Relaxed structures: Al3Sb2As

Films of Al3Sb2As with (11-20) faces were cut to different thicknesses. Each has the bulk's composition, and bare surfaces. Indices refer to the conventional cell of the ordered crystal (P3m1). On the cubic axes of the simpler crystal in which Sb and As aren't told apart, (11-20) is of the type {110}. The in-plane lattice was held at the bulk's, and all atoms relaxed.

The (11-20) surface of Al3Sb2As (P3m1), 4.3 Å film, relaxed in PBE (VASP):
12
Lattice="10.5183 0 0 0 7.4336 0 0 0 15.1461" pbc="T T F"
Sb 0.981 1.495 6.126
Sb 4.56 6.35 6.136
As 8.036 3.912 6.467
Al 3.369 1.036 7.278
Al 6.943 5.954 7.313
Al 10.296 3.554 7.358
Al 6.943 2.238 7.833
Al 10.296 7.271 7.788
Al 3.369 4.753 7.868
As 8.036 0.195 8.68
Sb 4.56 2.633 9.01
Sb 0.981 5.212 9.021

The (11-20) surface of Al3Sb2As (P3m1), 6.4 Å film, relaxed in PBE (VASP):
18
Lattice="10.5183 0 0 0 7.4336 0 0 0 17.2922" pbc="T T F"
Sb 0.756 1.184 6.167
Sb 4.471 6.146 6.157
As 7.884 3.75 6.442
Al 3.339 1.021 6.893
Al 10.271 3.526 6.957
Al 6.995 5.983 7.045
As 8.005 0.196 8.646
Al 0.015 0.275 8.646
Sb 4.546 2.655 8.646
Al 7.276 2.683 8.646
Sb 1.013 5.186 8.646
Al 3.747 5.252 8.646
Al 6.995 5.983 10.247
Al 10.271 3.526 10.336
Al 3.339 1.021 10.399
As 7.884 3.75 10.85
Sb 0.756 1.184 11.125
Sb 4.471 6.146 11.136

The (11-20) surface of Al3Sb2As (P3m1), 8.6 Å film, relaxed in PBE (VASP):
24
Lattice="10.5183 0 0 0 7.4336 0 0 0 19.4383" pbc="T T F"
Sb 0.777 1.199 6.091
Sb 4.479 6.15 6.1
As 7.858 3.738 6.497
Al 3.314 0.957 6.979
Al 10.228 3.453 7.049
Al 6.929 5.935 7.192
Al 10.494 0.176 8.467
Al 3.626 5.128 8.455
Al 7.228 2.594 8.612
As 7.989 0.138 8.724
Sb 4.515 2.594 8.71
Sb 0.932 5.106 8.715
Sb 0.932 1.389 10.723
As 7.989 3.855 10.715
Sb 4.515 6.311 10.728
Al 7.228 6.311 10.826
Al 3.626 1.411 10.984
Al 10.494 3.892 10.971
Al 6.929 2.218 12.246
Al 10.228 7.17 12.39
Al 3.314 4.674 12.459
As 7.858 0.021 12.941
Sb 4.479 2.433 13.338
Sb 0.777 4.916 13.348
